Relaxed structures: In4Al2NSb5

In In4Al2NSb5, a fraction x of the Sb atoms was replaced by As. Every composition used one cell of 12 atoms with 5 of these sites, and the atoms and the lattice relaxed.

In4Al2NSb5 (Pm), relaxed in HSEsol:
{"group": "Pm", "cell": {"a": 7.475, "b": 4.309, "c": 10.552, "beta": 90.49}, "sites": [["Al", "1a", 0.3379, 0, 0.6826], ["Al", "1b", 0.828, 0.5, 0.6544], ["In", "1a", 0.6642, 0, 0.2844], ["In", "1a", 0.9458, 0, 0.0117], ["In", "1b", 0.1652, 0.5, 0.3411], ["In", "1b", 0.5498, 0.5, 0.0247], ["N", "1a", 0.6684, 0, 0.0801], ["Sb", "1a", 0.3511, 0, 0.4308], ["Sb", "1a", 0.9918, 0, 0.7428], ["Sb", "1b", 0.1692, 0.5, 0.0816], ["Sb", "1b", 0.5119, 0.5, 0.7604], ["Sb", "1b", 0.8165, 0.5, 0.4055]]}

In4Al2NSb3As2 (Pm), relaxed in PBEsol:
{"group": "Pm", "cell": {"a": 7.384, "b": 4.188, "c": 10.326, "beta": 90.1}, "sites": [["Al", "1a", 0.356, 0, 0.6927], ["Al", "1b", 0.8102, 0.5, 0.6455], ["As", "1b", 0.5157, 0.5, 0.7611], ["As", "1b", 0.8082, 0.5, 0.4066], ["In", "1a", 0.6714, 0, 0.2893], ["In", "1a", 0.9464, 0, 0.0032], ["In", "1b", 0.1457, 0.5, 0.35], ["In", "1b", 0.5553, 0.5, 0.0194], ["N", "1a", 0.6696, 0, 0.0791], ["Sb", "1a", 0.3529, 0, 0.4366], ["Sb", "1a", 0.994, 0, 0.7324], ["Sb", "1b", 0.1746, 0.5, 0.0842]]}

In4Al2NSb3As2 (Pm), relaxed in HSE06:
{"group": "Pm", "cell": {"a": 7.368, "b": 4.231, "c": 10.341, "beta": 90.43}, "sites": [["Al", "1a", 0.356, 0, 0.6915], ["Al", "1b", 0.813, 0.5, 0.6451], ["As", "1b", 0.5164, 0.5, 0.7593], ["As", "1b", 0.8102, 0.5, 0.4059], ["In", "1a", 0.6723, 0, 0.2904], ["In", "1a", 0.9471, 0, 0.0041], ["In", "1b", 0.1492, 0.5, 0.3517], ["In", "1b", 0.5496, 0.5, 0.0174], ["N", "1a", 0.6694, 0, 0.0799], ["Sb", "1a", 0.3526, 0, 0.4364], ["Sb", "1a", 0.9935, 0, 0.7329], ["Sb", "1b", 0.1708, 0.5, 0.0854]]}

In4Al2NSb3As2 (Pm), relaxed in HSEsol:
{"group": "Pm", "cell": {"a": 7.302, "b": 4.189, "c": 10.251, "beta": 90.47}, "sites": [["Al", "1a", 0.3563, 0, 0.6928], ["Al", "1b", 0.8123, 0.5, 0.6445], ["As", "1b", 0.517, 0.5, 0.7605], ["As", "1b", 0.8095, 0.5, 0.4048], ["In", "1a", 0.6713, 0, 0.2897], ["In", "1a", 0.9471, 0, 0.0038], ["In", "1b", 0.1489, 0.5, 0.3516], ["In", "1b", 0.5506, 0.5, 0.018], ["N", "1a", 0.6689, 0, 0.0792], ["Sb", "1a", 0.353, 0, 0.4369], ["Sb", "1a", 0.9935, 0, 0.7328], ["Sb", "1b", 0.1716, 0.5, 0.0852]]}

In4Al2NSb2As3 (Pm), relaxed in PBEsol:
{"group": "Pm", "cell": {"a": 7.279, "b": 4.145, "c": 10.259, "beta": 90.01}, "sites": [["Al", "1a", 0.3531, 0, 0.3084], ["Al", "1b", 0.8132, 0.5, 0.3528], ["As", "1b", 0.1715, 0.5, 0.9191], ["As", "1b", 0.5137, 0.5, 0.2389], ["As", "1b", 0.813, 0.5, 0.5931], ["In", "1a", 0.6699, 0, 0.7089], ["In", "1a", 0.9608, 0, 0.9867], ["In", "1b", 0.1481, 0.5, 0.6672], ["In", "1b", 0.544, 0.5, 0.9785], ["N", "1a", 0.6708, 0, 0.92], ["Sb", "1a", 0.3482, 0, 0.5657], ["Sb", "1a", 0.9936, 0, 0.2608]]}

In4Al2NSb2As3 (Pm), relaxed in HSE06:
{"group": "Pm", "cell": {"a": 7.278, "b": 4.178, "c": 10.268, "beta": 90.22}, "sites": [["Al", "1a", 0.3531, 0, 0.6898], ["Al", "1b", 0.8147, 0.5, 0.6473], ["As", "1b", 0.1691, 0.5, 0.0826], ["As", "1b", 0.5134, 0.5, 0.7596], ["As", "1b", 0.8147, 0.5, 0.4066], ["In", "1a", 0.6711, 0, 0.2924], ["In", "1a", 0.9605, 0, 0.013], ["In", "1b", 0.1508, 0.5, 0.3353], ["In", "1b", 0.5403, 0.5, 0.0198], ["N", "1a", 0.6708, 0, 0.0809], ["Sb", "1a", 0.3481, 0, 0.4335], ["Sb", "1a", 0.9934, 0, 0.739]]}

In4Al2NSb2As3 (Pm), relaxed in HSEsol:
{"group": "Pm", "cell": {"a": 7.213, "b": 4.139, "c": 10.18, "beta": 90.24}, "sites": [["Al", "1a", 0.3532, 0, 0.691], ["Al", "1b", 0.8141, 0.5, 0.6466], ["As", "1b", 0.1699, 0.5, 0.0822], ["As", "1b", 0.5139, 0.5, 0.7609], ["As", "1b", 0.8144, 0.5, 0.4056], ["In", "1a", 0.6702, 0, 0.2919], ["In", "1a", 0.9605, 0, 0.013], ["In", "1b", 0.1509, 0.5, 0.3349], ["In", "1b", 0.5412, 0.5, 0.0204], ["N", "1a", 0.6703, 0, 0.0804], ["Sb", "1a", 0.3482, 0, 0.4339], ["Sb", "1a", 0.9932, 0, 0.7393]]}

In4Al2NSbAs4 (Pm), relaxed in PBEsol:
{"group": "Pm", "cell": {"a": 7.176, "b": 4.078, "c": 10.156, "beta": 90.04}, "sites": [["Al", "1a", 0.3353, 0, 0.3054], ["Al", "1b", 0.8279, 0.5, 0.3416], ["As", "1a", 0.9911, 0, 0.2607], ["As", "1b", 0.1709, 0.5, 0.9255], ["As", "1b", 0.5109, 0.5, 0.2398], ["As", "1b", 0.8157, 0.5, 0.5847], ["In", "1a", 0.6754, 0, 0.7072], ["In", "1a", 0.9612, 0, 0.9979], ["In", "1b", 0.1465, 0.5, 0.6725], ["In", "1b", 0.5444, 0.5, 0.9792], ["N", "1a", 0.6731, 0, 0.9205], ["Sb", "1a", 0.3476, 0, 0.5651]]}

In4Al2NSbAs4 (Pm), relaxed in HSE06:
{"group": "Pm", "cell": {"a": 7.175, "b": 4.112, "c": 10.159, "beta": 90.18}, "sites": [["Al", "1a", 0.3364, 0, 0.6928], ["Al", "1b", 0.8292, 0.5, 0.6578], ["As", "1a", 0.9916, 0, 0.739], ["As", "1b", 0.168, 0.5, 0.0763], ["As", "1b", 0.5114, 0.5, 0.7592], ["As", "1b", 0.8171, 0.5, 0.4145], ["In", "1a", 0.6757, 0, 0.2942], ["In", "1a", 0.9608, 0, 0.002], ["In", "1b", 0.1493, 0.5, 0.3303], ["In", "1b", 0.5407, 0.5, 0.0195], ["N", "1a", 0.6726, 0, 0.0802], ["Sb", "1a", 0.3471, 0, 0.4341]]}

In4Al2NSbAs4 (Pm), relaxed in HSEsol:
{"group": "Pm", "cell": {"a": 7.113, "b": 4.074, "c": 10.074, "beta": 90.2}, "sites": [["Al", "1a", 0.3364, 0, 0.6939], ["Al", "1b", 0.829, 0.5, 0.6576], ["As", "1a", 0.9915, 0, 0.7393], ["As", "1b", 0.1687, 0.5, 0.0758], ["As", "1b", 0.512, 0.5, 0.7601], ["As", "1b", 0.8166, 0.5, 0.4138], ["In", "1a", 0.6751, 0, 0.2937], ["In", "1a", 0.9608, 0, 0.0019], ["In", "1b", 0.1491, 0.5, 0.3297], ["In", "1b", 0.5414, 0.5, 0.02], ["N", "1a", 0.6722, 0, 0.0797], ["Sb", "1a", 0.3472, 0, 0.4345]]}

In4Al2NAs5 (Pm), relaxed in HSEsol:
{"group": "Pm", "cell": {"a": 7.008, "b": 4.044, "c": 9.92, "beta": 90.36}, "sites": [["Al", "1a", 0.3381, 0, 0.6776], ["Al", "1b", 0.8285, 0.5, 0.6581], ["As", "1a", 0.3474, 0, 0.4321], ["As", "1a", 0.9947, 0, 0.7384], ["As", "1b", 0.1689, 0.5, 0.0845], ["As", "1b", 0.5081, 0.5, 0.7538], ["As", "1b", 0.8191, 0.5, 0.4133], ["In", "1a", 0.6655, 0, 0.2979], ["In", "1a", 0.9619, 0, 0.0048], ["In", "1b", 0.165, 0.5, 0.3433], ["In", "1b", 0.5357, 0.5, 0.0164], ["N", "1a", 0.6672, 0, 0.0798]]}
